Relaxed structures: RbLaS2

Biaxial strain was applied to RbLaS2 in the (10-10) plane. Positive strain is tensile. The atoms and the rest of the lattice relaxed, so that the only stress is the imposed one.

RbLaS2 (R-3m), relaxed in r2SCAN:
{"group": "R-3m", "cell": {"a": 4.317, "c": 22.969}, "sites": [["La", "3b", 0, 0, 0.5], ["Rb", "3a", 0, 0, 0], ["S", "6c", 0, 0, 0.2331]]}

RbLaS2 (R-3m), -2.4% biaxial strain in the (10-10) plane, relaxed in r2SCAN:
{"group": "C2/m", "cell": {"a": 7.598, "b": 4.214, "c": 7.856, "beta": 108.0}, "sites": [["La", "2d", 0, 0.5, 0.5], ["Rb", "2a", 0, 0, 0], ["S", "4i", 0.2343, 0, 0.7022]]}

RbLaS2 (R-3m), -2.4% biaxial strain in the (10-10) plane, relaxed in PBEsol:
{"group": "C2/m", "cell": {"a": 7.515, "b": 4.165, "c": 7.74, "beta": 108.02}, "sites": [["La", "2d", 0, 0.5, 0.5], ["Rb", "2a", 0, 0, 0], ["S", "4i", 0.2346, 0, 0.702]]}

RbLaS2 (R-3m), -1.2% biaxial strain in the (10-10) plane, relaxed in r2SCAN:
{"group": "C2/m", "cell": {"a": 7.536, "b": 4.265, "c": 7.954, "beta": 108.02}, "sites": [["La", "2d", 0, 0.5, 0.5], ["Rb", "2a", 0, 0, 0], ["S", "4i", 0.2338, 0, 0.7007]]}

RbLaS2 (R-3m), -1.2% biaxial strain in the (10-10) plane, relaxed in PBEsol:
{"group": "C2/m", "cell": {"a": 7.452, "b": 4.216, "c": 7.837, "beta": 108.07}, "sites": [["La", "2d", 0, 0.5, 0.5], ["Rb", "2a", 0, 0, 0], ["S", "4i", 0.2339, 0, 0.7005]]}

RbLaS2 (R-3m), +1.2% biaxial strain in the (10-10) plane, relaxed in r2SCAN:
{"group": "C2/m", "cell": {"a": 7.421, "b": 4.369, "c": 8.148, "beta": 108.02}, "sites": [["La", "2d", 0, 0.5, 0.5], ["Rb", "2a", 0, 0, 0], ["S", "4i", 0.2324, 0, 0.6978]]}

RbLaS2 (R-3m), +1.2% biaxial strain in the (10-10) plane, relaxed in PBEsol:
{"group": "C2/m", "cell": {"a": 7.333, "b": 4.319, "c": 8.029, "beta": 108.1}, "sites": [["La", "2d", 0, 0.5, 0.5], ["Rb", "2a", 0, 0, 0], ["S", "4i", 0.2321, 0, 0.6976]]}

RbLaS2 (R-3m), +2.4% biaxial strain in the (10-10) plane, relaxed in r2SCAN:
{"group": "C2/m", "cell": {"a": 7.366, "b": 4.421, "c": 8.242, "beta": 108.0}, "sites": [["La", "2d", 0, 0.5, 0.5], ["Rb", "2a", 0, 0, 0], ["S", "4i", 0.2316, 0, 0.6962]]}

RbLaS2 (R-3m), +2.4% biaxial strain in the (10-10) plane, relaxed in PBEsol:
{"group": "C2/m", "cell": {"a": 7.276, "b": 4.37, "c": 8.124, "beta": 108.1}, "sites": [["La", "2d", 0, 0.5, 0.5], ["Rb", "2a", 0, 0, 0], ["S", "4i", 0.2312, 0, 0.6961]]}

RbLaS2 (R-3m), +2.4% biaxial strain in the (10-10) plane, other dimensions held, relaxed in r2SCAN:
{"group": "C2/m", "cell": {"a": 7.478, "b": 4.421, "c": 8.226, "beta": 107.64}, "sites": [["La", "2d", 0, 0.5, 0.5], ["Rb", "2a", 0, 0, 0], ["S", "4i", 0.2304, 0, 0.6948]]}

RbLaS2 (R-3m), +2.4% biaxial strain in the (10-10) plane, other dimensions held, relaxed in PBEsol:
{"group": "C2/m", "cell": {"a": 7.391, "b": 4.37, "c": 8.106, "beta": 107.69}, "sites": [["La", "2d", 0, 0.5, 0.5], ["Rb", "2a", 0, 0, 0], ["S", "4i", 0.23, 0, 0.6945]]}
